Relaxed structures: RhPtAl2

One point defect at a time was put into strained RhPtAl2: Pt vacancy; Al-on-Pt antisite; Rh-on-Pt antisite. The perfect cell has 32 atoms. Its lattice was held, and the atoms relaxed.

RhPtAl2 (P4/mmm), under -2.25% of biaxial strain in the (001) plane, relaxed in PBEsol (VASP):
{"group": "P4/mmm", "cell": {"a": 3.02, "c": 6.007}, "sites": [["Al", "2h", 0.5, 0.5, 0.2571], ["Pt", "1a", 0, 0, 0], ["Rh", "1b", 0, 0, 0.5]]}

A neutral Pt vacancy in RhPtAl2 (P4/mmm), under -2.25% of biaxial strain in the (001) plane, 32-atom cell, relaxed in PBEsol (VASP):
{"group": "I4/mmm", "cell": {"a": 8.542, "c": 12.014}, "sites": [["Al", "16n", 0, 0.2418, 0.125], ["Al", "16n", 0, 0.2524, 0.3701], ["Pt", "2b", 0, 0, 0.5], ["Pt", "4c", 0, 0.5, 0], ["Pt", "8h", 0.2499, 0.2499, 0], ["Rh", "4d", 0, 0.5, 0.25], ["Rh", "4e", 0, 0, 0.2531], ["Rh", "8f", 0.25, 0.25, 0.25]]}

A neutral Al-on-Pt antisite in RhPtAl2 (P4/mmm), under -2.25% of biaxial strain in the (001) plane, 32-atom cell, relaxed in PBEsol (VASP):
{"group": "I4/mmm", "cell": {"a": 8.542, "c": 12.014}, "sites": [["Al", "2a", 0, 0, 0], ["Al", "16n", 0, 0.2496, 0.3748], ["Al", "16n", 0, 0.2537, 0.1342], ["Pt", "2b", 0, 0, 0.5], ["Pt", "4c", 0, 0.5, 0], ["Pt", "8h", 0.2334, 0.2334, 0], ["Rh", "4d", 0, 0.5, 0.25], ["Rh", "4e", 0, 0, 0.2538], ["Rh", "8f", 0.25, 0.25, 0.25]]}

A neutral Rh-on-Pt antisite in RhPtAl2 (P4/mmm), under -2.25% of biaxial strain in the (001) plane, 32-atom cell, relaxed in PBEsol (VASP):
{"group": "I4/mmm", "cell": {"a": 8.542, "c": 12.014}, "sites": [["Al", "16n", 0, 0.2475, 0.1283], ["Al", "16n", 0, 0.2507, 0.3723], ["Pt", "2b", 0, 0, 0.5], ["Pt", "4c", 0, 0.5, 0], ["Pt", "8h", 0.246, 0.246, 0], ["Rh", "2a", 0, 0, 0], ["Rh", "4d", 0, 0.5, 0.25], ["Rh", "4e", 0, 0, 0.2521], ["Rh", "8f", 0.25, 0.25, 0.25]]}
